EuInF5 (P212121)

The starting structure is that of BaAlF5 (P212121), with Ba replaced by Eu, and Al replaced by In.

VASP relaxed the atoms and the lattice in PBE+U, with PBE PAW potentials (F, In_d, Eu), a 520 eV cutoff, Gaussian smearing of 0.05 eV, U = 6 eV on Eu f and 5×3×2 k-points along the computed cell's own vectors. The spins are collinear and spin–orbit coupling is left out, so no moment has an orbital part. An atom's moment is the part within a sphere round it, so the atoms' moments needn't add up to the cell's. In a test, a search of spin orders like the one below ended with antiparallel spins for three in four known antiferromagnets, and with parallel ones for seven in eight ferromagnets.

Computing times, on virtual CPUs of a shared Intel Xeon server
Method | k-points | Work | Runs | Total CPU time
PBE+U (VASP) | 5×3×2 | 1 cell of 28 atoms, relaxed | 7 | 27 h
A total includes any relaxation, mostly from another method's geometry, and further runs for band edges, spin states, other properties or references, whose cells and meshes can differ.

The atoms moved far, or the cell changed much in shape, as it relaxed. So its bonds may not be those of the starting structure. The PBE+U formation energy is against the pure elements, each relaxed by the same method. It includes the fitted corrections of Wang et al. (2021) that the Materials Project uses: −0.462 eV for each F. In a test on known compounds, such values lay typically 0.05 eV per atom from measured enthalpies, and over 0.18 in one case of ten. It doesn't show whether the crystal is stable against other compounds.

The crystal is orthorhombic, P212121 (No. 19), with a = 4.886 Å, b = 7.188 Å, c = 12.576 Å. These and the sites are of the conventional cell, and the computed one has 28 atoms.

Element | Site | Position | Spin moment in PBE+U (μB)
F | 4a | 0.1873, 0.1470, 0.0447 | 0.00
F | 4a | 0.0744, 0.3580, 0.2578 | −0.01
F | 4a | 0.1102, 0.6000, 0.0331 | 0.00
F | 4a | 0.3805, 0.0386, 0.3360 | −0.01
F | 4a | 0.6578, 0.1662, 0.1603 | −0.01
In | 4a | 0.0706, 0.8659, 0.3990 | 0.00
Eu | 4a | 0.0599, 0.1455, 0.6606 | 6.74

Net spin moment of the 28-atom cell: PBE+U gives 28.00 μB
Formation energy: PBE+U gives −3.386 eV/atom
Volume: PBE+U gives 15.77 Å³ per atom

In PBE+U the state given has parallel spins, and a gap at the computed k-points. Its spins started with sizes of 7 μB on Eu. The crystal was first relaxed from a start with parallel spins, and two other patterns of signs were then tried at that geometry. The first state is the one given. The nearest other had antiparallel spins that cancel, and lay within 1 meV per atom of Eu of it, above or below. So small a difference leaves the true order open. The relaxation kept the symmetry of the atoms and their starting spins. Any distortions of under 0.02 Å were then averaged out.